Relaxed structures: TaRhAu

Biaxial strain was applied to TaRhAu in the (001) plane. Positive strain is tensile. The atoms and the rest of the lattice relaxed, so that the only stress is the imposed one.

TaRhAu (I4mm), relaxed in LDA (Quantum ESPRESSO):
{"group": "I4mm", "cell": {"a": 3.327, "c": 8.488}, "sites": [["Au", "2a", 0, 0, 0.3215], ["Rh", "2a", 0, 0, 0.6437], ["Ta", "2a", 0, 0, 0.9985]]}

TaRhAu (I4mm), -1.2% biaxial strain in the (001) plane, relaxed in r2SCAN (VASP):
{"group": "I4mm", "cell": {"a": 3.326, "c": 8.755}, "sites": [["Au", "2a", 0, 0, 0.3222], ["Rh", "2a", 0, 0, 0.6412], ["Ta", "2a", 0, 0, 0.0004]]}

TaRhAu (I4mm), -1.2% biaxial strain in the (001) plane, relaxed in PBEsol (VASP):
{"group": "I4mm", "cell": {"a": 3.309, "c": 8.665}, "sites": [["Au", "2a", 0, 0, 0.3218], ["Rh", "2a", 0, 0, 0.6424], ["Ta", "2a", 0, 0, 0.9996]]}

TaRhAu (I4mm), -2.4% biaxial strain in the (001) plane, relaxed in r2SCAN (VASP):
{"group": "I4mm", "cell": {"a": 3.286, "c": 8.878}, "sites": [["Au", "2a", 0, 0, 0.3223], ["Rh", "2a", 0, 0, 0.6404], ["Ta", "2a", 0, 0, 0.0011]]}

TaRhAu (I4mm), -2.4% biaxial strain in the (001) plane, relaxed in PBEsol (VASP):
{"group": "I4mm", "cell": {"a": 3.269, "c": 8.784}, "sites": [["Au", "2a", 0, 0, 0.3219], ["Rh", "2a", 0, 0, 0.6417], ["Ta", "2a", 0, 0, 0.0003]]}

TaRhAu (I4mm), -3.6% biaxial strain in the (001) plane, relaxed in r2SCAN (VASP):
{"group": "I4mm", "cell": {"a": 3.245, "c": 9.026}, "sites": [["Au", "2a", 0, 0, 0.3225], ["Rh", "2a", 0, 0, 0.6397], ["Ta", "2a", 0, 0, 0.0016]]}

TaRhAu (I4mm), -3.6% biaxial strain in the (001) plane, relaxed in PBEsol (VASP):
{"group": "I4mm", "cell": {"a": 3.229, "c": 8.929}, "sites": [["Au", "2a", 0, 0, 0.3219], ["Rh", "2a", 0, 0, 0.6411], ["Ta", "2a", 0, 0, 0.0007]]}

TaRhAu (I4mm), -3.6% biaxial strain in the (001) plane, relaxed in LDA (Quantum ESPRESSO):
{"group": "I4mm", "cell": {"a": 3.208, "c": 8.851}, "sites": [["Au", "2a", 0, 0, 0.3218], ["Rh", "2a", 0, 0, 0.6415], ["Ta", "2a", 0, 0, 0.0005]]}

TaRhAu (I4mm), -3.6% biaxial strain in the (001) plane, other dimensions held, relaxed in r2SCAN (VASP):
{"group": "I4mm", "cell": {"a": 3.245, "c": 8.648}, "sites": [["Au", "2a", 0, 0, 0.3217], ["Rh", "2a", 0, 0, 0.6431], ["Ta", "2a", 0, 0, 0.999]]}

TaRhAu (I4mm), -3.6% biaxial strain in the (001) plane, other dimensions held, relaxed in PBEsol (VASP):
{"group": "I4mm", "cell": {"a": 3.229, "c": 8.562}, "sites": [["Au", "2a", 0, 0, 0.3212], ["Rh", "2a", 0, 0, 0.6443], ["Ta", "2a", 0, 0, 0.9982]]}
